Relaxed structures: BaSi2

The crystal structure of BaSi2 was changed from Pnma to AlB2 type, P4332, P-3m1 or MoSi2 type. The composition was held, and the atoms and the lattice relaxed within each structure's symmetry.

BaSi2 (Pnma), relaxed in PBE (ABINIT):
{"group": "Pnma", "cell": {"a": 9.045, "b": 6.755, "c": 11.586}, "sites": [["Ba", "4c", 0.0145, 0.25, 0.308], ["Ba", "4c", 0.1578, 0.75, 0.0939], ["Si", "4c", 0.0856, 0.75, 0.4094], ["Si", "4c", 0.1974, 0.25, 0.0343], ["Si", "8d", 0.1933, 0.0718, 0.8544]]}

BaSi2 (P6/mmm), relaxed in PBE (ABINIT):
{"group": "P6/mmm", "cell": {"a": 4.184, "c": 5.068}, "sites": [["Ba", "1a", 0, 0, 0], ["Si", "2d", "1/3", "2/3", 0.5]]}

BaSi2 (P4332), relaxed in PBE (ABINIT):
{"group": "P4_332", "cell": {"a": 6.766}, "sites": [["Ba", "4a", 0.125, 0.125, 0.125], ["Si", "8c", 0.0821, 0.5821, 0.9179]]}

BaSi2 (P-3m1), relaxed in PBE (ABINIT):
{"group": "P-3m1", "cell": {"a": 4.079, "c": 5.354}, "sites": [["Ba", "1a", 0, 0, 0], ["Si", "2d", "1/3", "2/3", 0.4376]]}

BaSi2 (I4/mmm), relaxed in PBE (ABINIT):
{"group": "I4/mmm", "cell": {"a": 3.523, "c": 11.65}, "sites": [["Ba", "2a", 0, 0, 0], ["Si", "4e", 0, 0, 0.2865]]}
